SrNi2S3O9 (P21)

The starting structure is that of SrCa2Te3O9 (P21), with Ca replaced by Ni, and Te replaced by S.

VASP relaxed the atoms and the lattice in PBE+U, with PBE PAW potentials (O, S, Ni_pv, Sr_sv), a 520 eV cutoff, Gaussian smearing of 0.05 eV, U = 6.2 eV on Ni d and 3×5×2 k-points along the computed cell's own vectors. r2SCAN was run once at that geometry, with no U, from the same starting spins. The spins are collinear and spin–orbit coupling is left out, so no moment has an orbital part. An atom's moment is the part within a sphere round it, so the atoms' moments needn't add up to the cell's. In a test, such moments on V to Ni lay typically 0.2 to 0.4 μB from measured ordered moments. In a test, a search of spin orders like the one below ended with antiparallel spins for three in four known antiferromagnets, and with parallel ones for seven in eight ferromagnets.

Computing times, on virtual CPUs of a shared server
Method | k-points | Work | Runs | Total CPU time
PBE+U (VASP) | 3×5×2 | 1 cell of 30 atoms, relaxed | 9 | 7.2 h
r2SCAN (VASP) | 3×5×2 | 1 cell of 30 atoms, fixed geometry | 1 | 96 min
A total includes any relaxation, mostly from another method's geometry, and further runs for band edges, spin states, other properties or references, whose cells and meshes can differ.

The PBE+U formation energy is against the pure elements, each relaxed by the same method but with no U on Ni. It includes the fitted corrections of Wang et al. (2021) that the Materials Project uses: −0.687 eV for each O and −2.541 eV for each Ni. In a test on known compounds, such values lay typically 0.05 eV per atom from measured enthalpies, and over 0.18 in one case of ten. It doesn't show whether the crystal is stable against other compounds.

The crystal is monoclinic (P21). Its 30-atom cell in extended XYZ format, in Å:
30
Lattice="8.5258 0 0.1416 0 5.0617 0 -3.6092 0 9.7581" pbc="T T T"
O 3.282 3.779 9.236
O 1.634 1.248 0.664
O 4.837 1.038 4.924
O 0.08 3.569 4.976
O 5.495 0.752 1.833
O -0.579 3.283 8.067
O 3.68 2.577 6.461
O 1.237 0.046 3.439
O 4.853 4.962 7.803
O 0.063 2.431 2.096
O 0.616 1.284 8.95
O 4.301 3.815 0.95
O -1.21 0.989 7.457
O 6.127 3.519 2.443
O 3.492 1.13 9.326
O 1.425 3.661 0.574
O 5.855 3.19 5.443
O -0.939 0.659 4.457
S 3.36 5.008 8.287
S 1.557 2.477 1.613
S 4.357 2.48 5.13
S 0.559 5.011 4.77
S 0.037 1.948 7.62
S 4.879 4.479 2.28
Ni -1.273 2.593 3.908
Ni 6.189 0.062 5.991
Ni -0.673 4.813 9.553
Ni 5.589 2.282 0.347
Sr 5.386 2.493 8.319
Sr -0.47 5.024 1.581

Spin moments in μB, in the same order of atoms:
PBE+U: −0.02 0.02 −0.03 0.03 −0.02 0.02 0.00 0.00 −0.02 0.02 −0.01 0.01 −0.01 0.01 −0.02 0.02 0.00 0.00 0.00 0.00 0.00 0.00 0.00 0.00 1.80 −1.80 1.81 −1.81 0.00 0.00
r2SCAN: −0.03 0.03 −0.06 0.06 −0.03 0.03 0.00 0.00 −0.04 0.04 −0.02 0.02 −0.01 0.01 −0.04 0.04 0.00 0.00 0.00 0.00 −0.01 0.01 0.01 −0.01 1.67 −1.67 1.71 −1.71 0.00 0.00

Net spin moment of the 30-atom cell: PBE+U gives 0.00 μB, r2SCAN gives 0.00 μB
Formation energy: PBE+U gives −1.796 eV/atom
Volume: PBE+U gives 14.12 Å³ per atom

In PBE+U the state given has antiparallel spins that cancel, and a gap at the computed k-points. Its spins started with sizes of 3 μB on Ni. The crystal was first relaxed from a start with parallel spins, and two other patterns of signs were then tried at that geometry. The lower lay 3 meV per atom of Ni below the first state, so it was relaxed in its turn and is the one given. The first had parallel spins, with a net moment of 8.00 μB for this cell. So small a difference leaves the true order open. The relaxation kept the symmetry of the atoms and their starting spins. Any distortions of under 0.02 Å were then averaged out.